In5Ga3Te2Se2S4 (P3m1)

This crystal was modelled from In2SeS (P3m1; itself made from InSe by substitution) by replacing 50% of the Se by Te in an ordered pattern, then replacing 37.5% of the In by Ga in an ordered pattern. Its cell repeats the parent's along one axis only, so it is a superlattice, whose gap and energy can be far from those of a well-mixed alloy.

Method
The geometry is from PBE+D3(BJ) (VASP, 450 eV cutoff) under symmetry constraints. Single-point runs followed with the hybrid PBE0 (our DFT code).

Computing times, on virtual CPUs of a shared Intel Xeon (Granite Rapids) server
Method | k-points | One run
PBE+D3(BJ) (VASP) | 7×7×1 | not given
r2SCAN+D3(BJ)-ATM (our DFT code) | 7×7×1 | 86 s on 1 CPU
PBE0 (our DFT code) | 4×4×1 | 5 min on 2 CPUs
One run is the wall time to compute the 16-atom cell from scratch, at fixed geometry with those k-points, plus any analysis of its bands, orbitals and charges, which differs between methods.

Spin-orbit coupling is left out of the properties listed below, though the crystal holds Te. The formation energy's elemental references include the S8 molecule.

Properties
Band gap (eV): PBE+D3(BJ) gives 0.02, PBE0 gives 1.22
Formation energy (eV/atom): PBE+D3(BJ) gives −0.466
Volume per atom (Å³): PBE+D3(BJ) gives 27.16

The PBE+D3(BJ) gap is so narrow that the bands may be crossed or inverted. r2SCAN+D3(BJ)-ATM in our DFT code disagrees on the formation energy, giving −0.611 eV/atom.

Stability
At 0 K, PBE+D3(BJ) in our DFT code finds no imaginary vibration at the zone centre.

Structure
The crystal is trigonal (P3m1). Its primitive cell in extended XYZ format, in Å:
16
Lattice="1.9662 -3.4056 0 -3.9325 0 0 0 0 -32.4529" pbc="T T T"
S 0 0 -13.688
S 0 0 -29.708
S 0 -2.27 -5.861
S 0 -2.27 -21.881
Te 0 0 -2.807
Te 0 0 -18.811
Se 0 -2.27 -10.763
Se 0 -2.27 -26.776
Ga -1.966 -1.135 -6.805
Ga -1.966 -1.135 -25.673
Ga 0 -2.27 -17.464
In -1.966 -1.135 -23.042
In -1.966 -1.135 -9.434
In 0 -2.27 -1.197
In 0 -2.27 -14.845
In 0 -2.27 -30.869